Computed properties of BaNiHfO4 (I4mm)

BaNiHfO4 was built from BaCuHfO4 (I4mm; itself made from La2CuO4 by substitution) by replacing Cu by Ni.

Structure relaxed by PBEsol in the program VASP. Relaxed separately: the machine-learned potential PET-OMat-S.

Computing times, on virtual CPUs of a shared server
Method | k-points | One run
PBEsol (VASP) | 11×11×11 | 2.5 min on 2 CPUs
PET-OMat-S | n/a | under 1 s on 1 CPU
One run is the wall time to compute the 7-atom cell from scratch, at fixed geometry with those k-points, plus any analysis of its bands, orbitals and charges, which differs between methods.

A machine-learned potential finds that this structure, once disturbed, distorts and gains at least 282 meV per atom. The density of states is a broadened average over interpolated bands, and can be 20% or more from the value at the Fermi level itself. The orbitals' densities at the program's own Fermi level add up to more than the PBEsol density of states. Two such values in three are over 10% too low, and some by half. The properties listed below are for a state with no moment on Ni.

The crystal is tetragonal (I4mm). Its primitive cell in extended XYZ format, in Å:
7
Lattice="0 -3.6982 0 -3.6982 0 0 1.8491 -1.8491 -6.6023" pbc="T T T"
O -1.849 -3.698 -0.365
O 0 -1.849 -0.365
O -1.849 -3.698 -2.892
O 0 -1.849 -2.892
Ni 0 -3.698 -0.098
Ba 0 -3.698 -4.648
Hf -1.849 -1.849 -1.943

Property | PBEsol | PET-OMat-S
Formation energy (eV/atom) | −2.424 | n/a
Volume per atom (Å³) | 12.90 | 13.55
Density of states at E_F (states/eV per atom) | 0.22 | n/a

It has no band gap in PBEsol, and the states at the Fermi level are mainly Ni d and O p.

At 0 K, PET-OMat-S finds it unstable, with imaginary vibration at the zone centre (down to 36i cm⁻¹).